Relaxed structures: HfZr3NbN5

Films of HfZr3NbN5 with (110) faces were cut to different thicknesses. Each has the bulk's composition, and bare surfaces. The in-plane lattice was held at the bulk's, and all atoms relaxed.

The (110) surface of HfZr3NbN5 (I4mm), 4.5 Å film, relaxed in r2SCAN:
20
Lattice="11.6391 0.0099 0 -0.8848 4.4415 0 0 0 15.2515" pbc="T T F"
N 2.2 0.438 6.377
N 8.577 4.018 6.429
Hf 0.056 0.011 6.53
Zr 4.401 0.877 6.547
N 6.678 1.33 6.452
N 4.037 3.113 6.472
Zr 8.933 1.78 6.579
N -0.418 2.226 6.619
Zr 6.268 3.558 6.573
Nb 1.843 2.676 6.67
N 0.025 0.005 8.632
Nb 2.285 0.455 8.582
Zr 6.71 1.337 8.679
Hf -0.387 2.232 8.721
Zr 3.959 3.098 8.704
Zr 8.49 4 8.673
N 4.48 0.892 8.78
N 9.02 1.797 8.823
N 6.235 3.551 8.8
N 1.757 2.659 8.874

The (110) surface of HfZr3NbN5 (I4mm), 6.8 Å film, relaxed in r2SCAN:
30
Lattice="11.6391 0.0099 0 -0.8848 4.4415 0 0 0 17.503" pbc="T T F"
N 2.197 0.438 6.368
N 6.689 1.333 6.386
N 4.018 3.109 6.404
N 8.576 4.017 6.377
N -0.403 2.229 6.473
Hf 0.071 0.014 6.627
Zr 4.387 0.874 6.605
Zr 8.953 1.784 6.588
Zr 6.27 3.558 6.591
Nb 1.851 2.678 6.744
N 0.02 0.004 8.751
Nb 2.281 0.454 8.751
N 4.544 0.905 8.751
Zr 6.796 1.354 8.751
N 9.039 1.801 8.751
Hf 11.182 2.228 8.751
N 1.691 2.646 8.751
Zr 3.938 3.093 8.751
N 6.184 3.541 8.751
Zr 8.469 3.996 8.751
Nb 1.851 2.678 10.759
Hf 0.071 0.014 10.876
Zr 4.387 0.874 10.898
Zr 8.953 1.784 10.915
Zr 6.27 3.558 10.912
N -0.403 2.229 11.03
N 2.197 0.438 11.135
N 6.689 1.333 11.117
N 4.018 3.109 11.099
N 8.576 4.017 11.126

The (110) surface of HfZr3NbN5 (I4mm), 9.0 Å film, relaxed in r2SCAN:
40
Lattice="11.6391 0.0099 0 -0.8848 4.4415 0 0 0 19.7545" pbc="T T F"
N 2.194 0.437 6.247
N 6.708 1.336 6.422
N 4.032 3.112 6.404
N 8.57 4.016 6.425
N -0.425 2.224 6.492
Hf 0.103 0.02 6.597
Zr 4.352 0.867 6.551
Zr 8.978 1.789 6.574
Zr 6.246 3.553 6.563
Nb 1.821 2.672 6.705
Nb 2.27 0.452 8.597
N 0.007 0.001 8.707
N 4.497 0.896 8.705
N 9.056 1.804 8.67
Zr 3.913 3.088 8.747
N 6.187 3.541 8.663
Zr 6.749 1.345 8.797
Hf -0.344 2.24 8.777
Zr 8.477 3.998 8.802
N 1.759 2.659 8.897
N 2.202 0.439 10.857
Hf 0.099 0.02 10.978
Zr 4.355 0.868 11.007
Zr 8.919 1.777 10.952
N -0.435 2.222 11.047
N 4.054 3.117 11.05
Zr 6.307 3.565 10.957
N 6.63 1.321 11.092
N 8.614 4.025 11.085
Nb 1.827 2.673 11.157
Nb 2.264 0.451 13.049
Zr 6.688 1.332 13.191
Hf -0.34 2.241 13.157
Zr 3.91 3.088 13.204
Zr 8.536 4.009 13.18
N 0.017 0.003 13.263
N 9.013 1.796 13.33
N 6.265 3.557 13.332
N 4.474 0.891 13.35
N 1.751 2.658 13.507
